Ni6GeSi5 (Pm)

The starting structure is that of NiSi (Pmmn), with 1/6 of the Si replaced by Ge in one ordered arrangement.

Structure relaxed by PBE in a DFT program. Relaxed separately: the machine-learned potential SevenNet-0.

Computing times, on virtual CPUs of a shared Intel Xeon (Granite Rapids) server
Method | k-points | One run
PBE | 6×10×4 | 5.7 min on 1 CPU
r2SCAN | 6×10×4 | 5.2 min on 1 CPU
SevenNet-0 | n/a | under 1 s on 1 CPU
One run is the wall time to compute the 12-atom cell from scratch, at fixed geometry with those k-points, plus any analysis of its bands, orbitals and charges, which differs between methods.

The density of states is a broadened average over interpolated bands, and can be 20% or more from the value at the Fermi level itself. The properties listed below are for a state with no moment on Ni.

Method | Formation energy (eV/atom) | Volume per atom (Å³) | Bulk modulus (GPa) | Density of states within 0.4 eV of E_F (states/eV per atom)
PBE | −0.403 | 12.00 | n/a | 0.30
SevenNet-0 | −0.418 | 11.98 | 170 | n/a

It has no band gap in PBE.

At 0 K, SevenNet-0 finds no imaginary vibration in a supercell of 24 atoms.

data_Ni6GeSi5
_symmetry_space_group_name_H-M 'Pm'
_symmetry_Int_Tables_number 6
_cell_length_a 5.65
_cell_length_b 3.288
_cell_length_c 7.774
_cell_angle_alpha 90
_cell_angle_beta 94.55
_cell_angle_gamma 90
loop_
_atom_site_label
_atom_site_fract_x
_atom_site_fract_y
_atom_site_fract_z
Si1 0.6088 0.5 0.4485
Si2 0.2335 0 0.3884
Si3 0.9351 0.5 0.7766
Si4 0.5582 0 0.7153
Si5 0.2767 0.5 0.1154
Ni1 0.5597 0 0.2226
Ni2 0.9498 0.5 0.2937
Ni3 0.8968 0 0.5561
Ni4 0.2727 0.5 0.6114
Ni5 0.2252 0 0.8802
Ni6 0.5913 0.5 0.9375
Ge1 0.8921 0 0.0544